LiAc4HgGe2 (R-3m)

The starting structure is that of LiAc2Si (Fm-3m), with Si replaced by Ge and half of the Li replaced by Hg in one ordered arrangement.

Structure relaxed by r2SCAN in our DFT code. Also run on that structure: rev-vdW-DF2 (VASP). Relaxed separately: PBEsol (our DFT code) and the machine-learned potential PET-MAD-S 1.6.

Computing times, on virtual CPUs of a shared Intel Xeon (Granite Rapids) server
Method | k-points | One run
r2SCAN (our DFT code) | 8×8×8 | 2.7 min on 4 CPUs
r2SCAN (VASP) | 8×8×8 | not given
PBEsol (our DFT code) | 8×8×8 | 3.5 min on 2 CPUs
rev-vdW-DF2 (VASP) | 8×8×8 | not given
SCAN (VASP) | 8×8×8 | not given
PET-MAD-S 1.6 | n/a | under 1 s on 1 CPU
One run is the wall time to compute the 8-atom cell from scratch, at fixed geometry with those k-points, plus any analysis of its bands, orbitals and charges, which differs between methods.

The density of states is a broadened average over interpolated bands, and can be 20% or more from the value at the Fermi level itself. The k-mesh alone can make changes of about 3% in the density of states, so its trend here is hardly resolved.

The crystal is trigonal (R-3m). Its primitive cell in extended XYZ format, in Å:
8
Lattice="0 2.795 4.841 0 2.795 -4.841 -9.1726 -2.795 1.6137" pbc="T T T"
Li -4.586 0 3.227
Ge -2.47 2.795 1.614
Ge -6.702 0 0
Hg 0 0 0
Ac -8.125 0 3.227
Ac -1.047 2.795 -1.614
Ac -3.35 0 0
Ac -5.823 2.795 1.614

Property | r2SCAN | PBEsol | PET-MAD-S 1.6 | rev-vdW-DF2
Formation energy (eV/atom) | −0.481 | −0.445 | −0.471 | n/a
Volume per atom (Å³) | 31.03 | 29.49 | 30.36 | n/a
Bulk modulus (GPa) | n/a | n/a | 44 | n/a
Density of states at E_F (states/eV per atom) | 0.86 | 0.91 | n/a | 0.99

It has no band gap in r2SCAN.

At 0 K, PET-MAD-S 1.6 finds no imaginary vibration in a supercell of 32 atoms.